Relaxed structures: CuBr

In a sheet of CuBr, every Cu atom was replaced by Li, Ag or Au. Each began in the structure of CuBr, and the atoms and the in-plane lattice relaxed within its symmetry.

A sheet of CuBr, relaxed in vdW-DF (SIESTA):
4
Lattice="4.0751 0 0 -2.0375 3.5291 0 0 0 16.6034" pbc="T T F"
Br 0 0 6.43
Cu 2.038 1.176 7.581
Cu 0 0 9.022
Br 2.038 1.176 10.173

A sheet of LiBr, relaxed in PBEsol (GPAW) (doubtful):
4
Lattice="4.2778 0 0 -2.1389 3.7047 0 0 0 16.5698" pbc="T T F"
Br 0 0 6.747
Li 2.139 1.235 7.225
Li 0 0 9.345
Br 2.139 1.235 9.823

A sheet of AgBr, relaxed in vdW-DF (SIESTA):
4
Lattice="4.5404 0 0 -2.2702 3.9321 0 0 0 17.2774" pbc="T T F"
Br 0 0 6.648
Ag 2.27 1.311 7.717
Ag 0 0 9.56
Br 2.27 1.311 10.629

A sheet of AuBr, unstable to distortion according to a learned potential, relaxed in PBEsol (GPAW):
4
Lattice="4.115 0 0 -2.0575 3.5637 0 0 0 17.6765" pbc="T T F"
Br 0 0 6.698
Au 2.058 1.188 8.124
Au 0 0 9.552
Br 2.058 1.188 10.978

A sheet of AuBr, unstable to distortion according to a learned potential, relaxed in vdW-DF (SIESTA):
4
Lattice="4.3087 0 0 -2.1543 3.7314 0 0 0 17.6765" pbc="T T F"
Br 0 0 6.584
Au 2.154 1.244 8.096
Au 0 0 9.581
Br 2.154 1.244 11.092
